Relaxed structures: CoAuCuSn3

In CoAuCuSn3, one Cu atom in 6 was replaced by Fe or Pd. All runs used one cell of 36 atoms, in which the atoms and the lattice relaxed.

CoAuCuSn3 (P-3m1), relaxed in r2SCAN+rVV10:
{"group": "P-3m1", "cell": {"a": 4.069, "c": 15.766}, "sites": [["Au", "1a", 0, 0, 0], ["Au", "1b", 0, 0, 0.5], ["Co", "2c", 0, 0, 0.1683], ["Cu", "2c", 0, 0, 0.3253], ["Sn", "2d", "1/3", "2/3", 0.1008], ["Sn", "2d", "1/3", "2/3", 0.4049], ["Sn", "2d", "1/3", "2/3", 0.7588]]}

Fe substituting for Cu in CoAuCuSn3 (P-3m1), 1 in 6, spin-polarized, relaxed in r2SCAN (doubtful):
{"group": "P31m", "cell": {"a": 7.107, "c": 15.755}, "sites": [["Au", "1a", 0, 0, 0.0007], ["Au", "1a", 0, 0, 0.5004], ["Au", "2b", "1/3", "2/3", 0.4992], ["Au", "2b", "1/3", "2/3", 0.9999], ["Co", "1a", 0, 0, 0.1727], ["Co", "1a", 0, 0, 0.8307], ["Co", "2b", "1/3", "2/3", 0.1685], ["Co", "2b", "1/3", "2/3", 0.8311], ["Cu", "1a", 0, 0, 0.6736], ["Cu", "2b", "1/3", "2/3", 0.3261], ["Cu", "2b", "1/3", "2/3", 0.6738], ["Fe", "1a", 0, 0, 0.324], ["Sn", "3c", 0, 0.3331, 0.5951], ["Sn", "3c", 0, 0.3334, 0.8988], ["Sn", "3c", 0, 0.3352, 0.2422], ["Sn", "3c", 0, 0.6663, 0.7589], ["Sn", "3c", 0, 0.6664, 0.1011], ["Sn", "3c", 0, 0.6702, 0.4041]]}

Fe substituting for Cu in CoAuCuSn3 (P-3m1), 1 in 6, spin-polarized, relaxed in PBEsol:
{"group": "P31m", "cell": {"a": 7.061, "c": 15.621}, "sites": [["Au", "1a", 0, 0, 0.0012], ["Au", "1a", 0, 0, 0.5009], ["Au", "2b", "1/3", "2/3", 0.0005], ["Au", "2b", "1/3", "2/3", 0.4976], ["Co", "1a", 0, 0, 0.1734], ["Co", "1a", 0, 0, 0.8311], ["Co", "2b", "1/3", "2/3", 0.1692], ["Co", "2b", "1/3", "2/3", 0.8315], ["Cu", "1a", 0, 0, 0.6734], ["Cu", "2b", "1/3", "2/3", 0.3264], ["Cu", "2b", "1/3", "2/3", 0.6735], ["Fe", "1a", 0, 0, 0.3224], ["Sn", "3c", 0, 0.3332, 0.9], ["Sn", "3c", 0, 0.3335, 0.2435], ["Sn", "3c", 0, 0.3345, 0.5948], ["Sn", "3c", 0, 0.6664, 0.7584], ["Sn", "3c", 0, 0.6666, 0.1014], ["Sn", "3c", 0, 0.6753, 0.402]]}

Fe substituting for Cu in CoAuCuSn3 (P-3m1), 1 in 6, spin-polarized, relaxed in r2SCAN+rVV10 (doubtful):
{"group": "P31m", "cell": {"a": 7.073, "c": 15.681}, "sites": [["Au", "1a", 0, 0, 0.0007], ["Au", "1a", 0, 0, 0.5005], ["Au", "2b", "1/3", "2/3", 0.4991], ["Au", "2b", "1/3", "2/3", 0.9999], ["Co", "1a", 0, 0, 0.1726], ["Co", "1a", 0, 0, 0.8308], ["Co", "2b", "1/3", "2/3", 0.1686], ["Co", "2b", "1/3", "2/3", 0.831], ["Cu", "1a", 0, 0, 0.6736], ["Cu", "2b", "1/3", "2/3", 0.3263], ["Cu", "2b", "1/3", "2/3", 0.6736], ["Fe", "1a", 0, 0, 0.3241], ["Sn", "3c", 0, 0.3333, 0.5952], ["Sn", "3c", 0, 0.3334, 0.8992], ["Sn", "3c", 0, 0.3352, 0.2425], ["Sn", "3c", 0, 0.6663, 0.1009], ["Sn", "3c", 0, 0.6664, 0.7586], ["Sn", "3c", 0, 0.6702, 0.4039]]}

Pd substituting for Cu in CoAuCuSn3 (P-3m1), 1 in 6, relaxed in r2SCAN:
{"group": "P31m", "cell": {"a": 7.081, "c": 15.923}, "sites": [["Au", "1a", 0, 0, 0.5048], ["Au", "1a", 0, 0, 0.9984], ["Au", "2b", "1/3", "2/3", 0.5002], ["Au", "2b", "1/3", "2/3", 0.9997], ["Co", "1a", 0, 0, 0.1637], ["Co", "1a", 0, 0, 0.8312], ["Co", "2b", "1/3", "2/3", 0.1675], ["Co", "2b", "1/3", "2/3", 0.8324], ["Cu", "1a", 0, 0, 0.6752], ["Cu", "2b", "1/3", "2/3", 0.3246], ["Cu", "2b", "1/3", "2/3", 0.6761], ["Pd", "1a", 0, 0, 0.3263], ["Sn", "3c", 0, 0.3335, 0.8989], ["Sn", "3c", 0, 0.3349, 0.2393], ["Sn", "3c", 0, 0.3361, 0.5965], ["Sn", "3c", 0, 0.6653, 0.4059], ["Sn", "3c", 0, 0.6662, 0.7595], ["Sn", "3c", 0, 0.6662, 0.0997]]}

Pd substituting for Cu in CoAuCuSn3 (P-3m1), 1 in 6, relaxed in PBEsol:
{"group": "P31m", "cell": {"a": 7.043, "c": 15.814}, "sites": [["Au", "1a", 0, 0, 0.5045], ["Au", "1a", 0, 0, 0.9985], ["Au", "2b", "1/3", "2/3", 0.5003], ["Au", "2b", "1/3", "2/3", 0.9997], ["Co", "1a", 0, 0, 0.1637], ["Co", "1a", 0, 0, 0.8313], ["Co", "2b", "1/3", "2/3", 0.1675], ["Co", "2b", "1/3", "2/3", 0.8324], ["Cu", "1a", 0, 0, 0.675], ["Cu", "2b", "1/3", "2/3", 0.3248], ["Cu", "2b", "1/3", "2/3", 0.6758], ["Pd", "1a", 0, 0, 0.3263], ["Sn", "3c", 0, 0.3335, 0.8996], ["Sn", "3c", 0, 0.3348, 0.2398], ["Sn", "3c", 0, 0.3359, 0.5965], ["Sn", "3c", 0, 0.6651, 0.4059], ["Sn", "3c", 0, 0.6661, 0.099], ["Sn", "3c", 0, 0.6663, 0.7591]]}

Pd substituting for Cu in CoAuCuSn3 (P-3m1), 1 in 6, relaxed in r2SCAN+rVV10:
{"group": "P31m", "cell": {"a": 7.049, "c": 15.849}, "sites": [["Au", "1a", 0, 0, 0.5047], ["Au", "1a", 0, 0, 0.9984], ["Au", "2b", "1/3", "2/3", 0.5003], ["Au", "2b", "1/3", "2/3", 0.9997], ["Co", "1a", 0, 0, 0.1638], ["Co", "1a", 0, 0, 0.8311], ["Co", "2b", "1/3", "2/3", 0.1676], ["Co", "2b", "1/3", "2/3", 0.8322], ["Cu", "1a", 0, 0, 0.675], ["Cu", "2b", "1/3", "2/3", 0.3249], ["Cu", "2b", "1/3", "2/3", 0.6758], ["Pd", "1a", 0, 0, 0.3265], ["Sn", "3c", 0, 0.3334, 0.8991], ["Sn", "3c", 0, 0.3351, 0.2397], ["Sn", "3c", 0, 0.336, 0.5965], ["Sn", "3c", 0, 0.665, 0.406], ["Sn", "3c", 0, 0.6662, 0.7591], ["Sn", "3c", 0, 0.6663, 0.0994]]}
